Relaxed structures: WS2

The amount of Ga in WS2 was varied, by putting it in place of one W atom in cells of 24 and 12 atoms. In each cell the atoms and the lattice relaxed.

Ga substituting for W in WS2 (P63/mmc), 12.5% Ga, spin-polarized, relaxed in PBE+D3(BJ) (VASP):
{"group": "P-6m2", "cell": {"a": 6.398, "c": 11.991}, "sites": [["Ga", "1a", 0, 0, 0], ["S", "2g", 0, 0, 0.3701], ["S", "2i", "2/3", "1/3", 0.1286], ["S", "6n", 0.0001, 0.5, 0.3701], ["S", "6n", 0.1694, 0.3388, 0.1298], ["W", "1f", "2/3", "1/3", 0.5], ["W", "3j", 0.0023, 0.5012, 0], ["W", "3k", 0.1666, 0.3333, 0.5]]}

Ga substituting for W in WS2 (P63/mmc), 25% Ga, relaxed in PBE+D3(BJ) (VASP):
12
Lattice="3.1853 0 0 -1.5926 2.7585 0 0 0 24.1916" pbc="T T T"
S 1.578 2.611 1.516
Ga -0.014 1.691 3.053
S 1.578 0.772 4.593
S -0.014 1.691 7.539
W 1.578 0.772 9.102
S -0.014 1.691 10.663
S 1.578 0.772 13.565
W -0.014 1.691 15.127
S 1.578 0.772 16.69
S -0.014 1.691 19.588
W 1.578 0.772 21.15
S -0.014 1.691 22.711
